Relaxed structures: Ta2W2S7Te

In Ta2W2S7Te, every W atom was replaced by Mo or Re. Each began in the structure of Ta2W2S7Te, and the atoms and the lattice relaxed within its symmetry.

Ta2W2S7Te (P3m1), relaxed in rev-vdW-DF2 (VASP):
{"group": "P3m1", "cell": {"a": 3.289, "c": 25.003}, "sites": [["S", "1a", 0, 0, 0.1961], ["S", "1a", 0, 0, 0.5607], ["S", "1a", 0, 0, 0.6869], ["S", "1c", "2/3", "1/3", 0.315], ["S", "1c", "2/3", "1/3", 0.4412], ["S", "1c", "2/3", "1/3", 0.8064], ["S", "1c", "2/3", "1/3", 0.9295], ["Ta", "1a", 0, 0, 0.3782], ["Ta", "1c", "2/3", "1/3", 0.6236], ["Te", "1a", 0, 0, 0.0582], ["W", "1a", 0, 0, 0.868], ["W", "1c", "2/3", "1/3", 0.1362]]}

Ta2W2S7Te (P3m1), relaxed in vdW-DF3-opt1 (Quantum ESPRESSO):
{"group": "P3m1", "cell": {"a": 3.281, "c": 24.909}, "sites": [["S", "1a", 0, 0, 0.1964], ["S", "1a", 0, 0, 0.5604], ["S", "1a", 0, 0, 0.6867], ["S", "1c", "2/3", "1/3", 0.3151], ["S", "1c", "2/3", "1/3", 0.4415], ["S", "1c", "2/3", "1/3", 0.8061], ["S", "1c", "2/3", "1/3", 0.9293], ["Ta", "1a", 0, 0, 0.3784], ["Ta", "1c", "2/3", "1/3", 0.6234], ["Te", "1a", 0, 0, 0.0585], ["W", "1a", 0, 0, 0.8678], ["W", "1c", "2/3", "1/3", 0.1364]]}

Ta2Mo2S7Te (P3m1), relaxed in rev-vdW-DF2 (VASP):
{"group": "P3m1", "cell": {"a": 3.289, "c": 24.926}, "sites": [["Mo", "1a", 0, 0, 0.8682], ["Mo", "1c", "2/3", "1/3", 0.1359], ["S", "1a", 0, 0, 0.1956], ["S", "1a", 0, 0, 0.5609], ["S", "1a", 0, 0, 0.6875], ["S", "1c", "2/3", "1/3", 0.3145], ["S", "1c", "2/3", "1/3", 0.4411], ["S", "1c", "2/3", "1/3", 0.8067], ["S", "1c", "2/3", "1/3", 0.9296], ["Ta", "1a", 0, 0, 0.3779], ["Ta", "1c", "2/3", "1/3", 0.624], ["Te", "1a", 0, 0, 0.058]]}

Ta2Mo2S7Te (P3m1), relaxed in vdW-DF3-opt1 (Quantum ESPRESSO):
{"group": "P3m1", "cell": {"a": 3.28, "c": 24.827}, "sites": [["Mo", "1a", 0, 0, 0.8679], ["Mo", "1c", "2/3", "1/3", 0.1362], ["S", "1a", 0, 0, 0.1961], ["S", "1a", 0, 0, 0.5606], ["S", "1a", 0, 0, 0.6874], ["S", "1c", "2/3", "1/3", 0.3145], ["S", "1c", "2/3", "1/3", 0.4413], ["S", "1c", "2/3", "1/3", 0.8063], ["S", "1c", "2/3", "1/3", 0.9295], ["Ta", "1a", 0, 0, 0.378], ["Ta", "1c", "2/3", "1/3", 0.6239], ["Te", "1a", 0, 0, 0.0583]]}

Ta2Re2S7Te (P3m1), unstable to distortion according to a learned potential, relaxed in rev-vdW-DF2 (VASP):
{"group": "P3m1", "cell": {"a": 3.292, "c": 24.658}, "sites": [["Re", "1a", 0, 0, 0.867], ["Re", "1c", "2/3", "1/3", 0.136], ["S", "1a", 0, 0, 0.1941], ["S", "1a", 0, 0, 0.5631], ["S", "1a", 0, 0, 0.6909], ["S", "1c", "2/3", "1/3", 0.3141], ["S", "1c", "2/3", "1/3", 0.4419], ["S", "1c", "2/3", "1/3", 0.8073], ["S", "1c", "2/3", "1/3", 0.9271], ["Ta", "1a", 0, 0, 0.3782], ["Ta", "1c", "2/3", "1/3", 0.6266], ["Te", "1a", 0, 0, 0.0536]]}

Ta2Re2S7Te (P3m1), unstable to distortion according to a learned potential, relaxed in vdW-DF3-opt1 (Quantum ESPRESSO):
{"group": "P3m1", "cell": {"a": 3.282, "c": 24.541}, "sites": [["Re", "1a", 0, 0, 0.8668], ["Re", "1c", "2/3", "1/3", 0.1361], ["S", "1a", 0, 0, 0.1942], ["S", "1a", 0, 0, 0.563], ["S", "1a", 0, 0, 0.6911], ["S", "1c", "2/3", "1/3", 0.314], ["S", "1c", "2/3", "1/3", 0.4422], ["S", "1c", "2/3", "1/3", 0.807], ["S", "1c", "2/3", "1/3", 0.9269], ["Ta", "1a", 0, 0, 0.3783], ["Ta", "1c", "2/3", "1/3", 0.6266], ["Te", "1a", 0, 0, 0.0539]]}
